Relaxed structures: Li2TaOsO6

Biaxial strain was applied to Li2TaOsO6 in the (0001) plane. Positive strain is tensile. The atoms and the rest of the lattice relaxed, so that the only stress is the imposed one.

Li2TaOsO6 (R3), -2.4% biaxial strain in the (0001) plane, spin-polarized, relaxed in PBE (VASP):
{"group": "R3", "cell": {"a": 5.046, "c": 13.995}, "sites": [["Li", "3a", 0, 0, 0.213], ["Li", "3a", 0, 0, 0.7084], ["O", "9b", 0.0035, 0.374, 0.2546], ["O", "9b", 0.0098, 0.6353, 0.7541], ["Os", "3a", 0, 0, 0.9997], ["Ta", "3a", 0, 0, 0.4974]]}

Li2TaOsO6 (R3), -1.2% biaxial strain in the (0001) plane, spin-polarized, relaxed in PBE (VASP):
{"group": "R3", "cell": {"a": 5.108, "c": 13.861}, "sites": [["Li", "3a", 0, 0, 0.2883], ["Li", "3a", 0, 0, 0.7844], ["O", "9b", 0.044, 0.3363, 0.0796], ["O", "9b", 0.0448, 0.7024, 0.5802], ["Os", "3a", 0, 0, 0.0008], ["Ta", "3a", 0, 0, 0.5029]]}

Li2TaOsO6 (R3), +1.2% biaxial strain in the (0001) plane, spin-polarized, relaxed in PBE (VASP):
{"group": "R3", "cell": {"a": 5.232, "c": 13.594}, "sites": [["Li", "3a", 0, 0, 0.2202], ["Li", "3a", 0, 0, 0.7191], ["O", "9b", 0.0019, 0.3841, 0.2521], ["O", "9b", 0.0075, 0.6221, 0.7513], ["Os", "3a", 0, 0, 0.9982], ["Ta", "3a", 0, 0, 0.4967]]}

Li2TaOsO6 (R3), +2.4% biaxial strain in the (0001) plane, spin-polarized, relaxed in PBE (VASP):
{"group": "R3", "cell": {"a": 5.294, "c": 13.464}, "sites": [["Li", "3a", 0, 0, 0.2221], ["Li", "3a", 0, 0, 0.7237], ["O", "9b", 0.0011, 0.3879, 0.2511], ["O", "9b", 0.0069, 0.6174, 0.7504], ["Os", "3a", 0, 0, 0.9976], ["Ta", "3a", 0, 0, 0.4965]]}

Li2TaOsO6 (R3), +2.4% biaxial strain in the (0001) plane, other dimensions held, spin-polarized, relaxed in PBE (VASP):
{"group": "R3", "cell": {"a": 5.294, "c": 13.729}, "sites": [["Li", "3a", 0, 0, 0.2206], ["Li", "3a", 0, 0, 0.7195], ["O", "9b", 0.0014, 0.3916, 0.2519], ["O", "9b", 0.007, 0.6138, 0.7512], ["Os", "3a", 0, 0, 0.9982], ["Ta", "3a", 0, 0, 0.4968]]}
